Crystal record: LaPd3Si (P4mm)

The starting structure is a calculated one, made by putting other elements into a structure from the Materials Project or the Crystallography Open Database and relaxing it with the learned potential PET-OMat.

We optimised the atoms and lattice with plane-wave r2SCAN in our DFT code, keeping the symmetry. For comparison we relaxed it with PBEsol (our DFT code).

Computing times, on virtual CPUs of a shared AMD EPYC server
Method | k-points | One run
r2SCAN (our DFT code) | 10×10×7 | 67 s on 1 CPU
PBEsol (our DFT code) | 10×10×7 | 42 s on 1 CPU
revTPSS (VASP) | 10×10×7 | not given
HSE06 (our DFT code) | 8×8×6 | 97 s on 4 CPUs
PBEsol+DMFT (w2dynamics) | 10×10×8 | not given
One run is the wall time to compute the 5-atom cell from scratch, at fixed geometry with those k-points, plus any analysis of its bands, orbitals and charges, which differs between methods. DMFT's k-points and times are for primitive cells, which can have fewer atoms, and one run covers its bands and all the iterations of its loop.

The plasma energy is the unscreened one, from the bands' slopes on the Fermi surface, which was sampled on a fine grid of its own, and not on the k-mesh. It is not the plasmon's energy, which is shifted by transitions between bands. Among metals that have been measured, Drude fits to optical data mostly come within 10% of such values for simple and noble metals. They are up to about 40% lower for transition metals and their compounds, and lower still for strongly correlated ones. The mean over directions is a root mean square. The resistivity is only the part that phonons cause in a perfect, ordered crystal, by the Boltzmann equation with harmonic phonons and no thermal expansion. In tests, half of 74 compounds measured 1.1 to 2 times r2SCAN's value, or 1.2 to 2.1 times PBEsol's, in part from their defects. A quarter measured more, carbides often several times as much, and a few about a third less than was computed. The mean over directions is the inverse of the mean conductivity, and is near a polycrystal's value.

{"space_group": "P4mm (No. 99)", "abc_angstrom": [4.215, 4.215, 5.3], "angles": [90, 90, 90], "sites": [["Si", "1b", 0.5, 0.5, 0.7043], ["Pd", "1b", 0.5, 0.5, 0.148], ["Pd", "2c", 0, 0.5, 0.4915], ["La", "1a", 0, 0, 0.0009]]}

Property | r2SCAN | PBEsol
Formation energy (eV/atom) | −0.922 | −0.892
Volume per atom (Å³) | 18.83 | 18.25
Resistivity from phonons at 300 K (mean over directions), in μΩ cm | 36.5 | 28.6
Drude plasma energy (mean over directions), in eV | 4.19 | 4.15

It has no band gap in r2SCAN. It has none in HSE06 either. Dynamical mean-field theory (PBEsol+DMFT in w2dynamics; U = 5.1 eV and J = 0.7 eV on Pd d; no 4f states) describes the paramagnet at 600 K. Such results depend on U and J. The paramagnet is a Fermi liquid. It has a mass enhancement of 1.0 and no large unscreened d moment.

At 0 K, r2SCAN finds no imaginary vibration in a supercell of 90 atoms.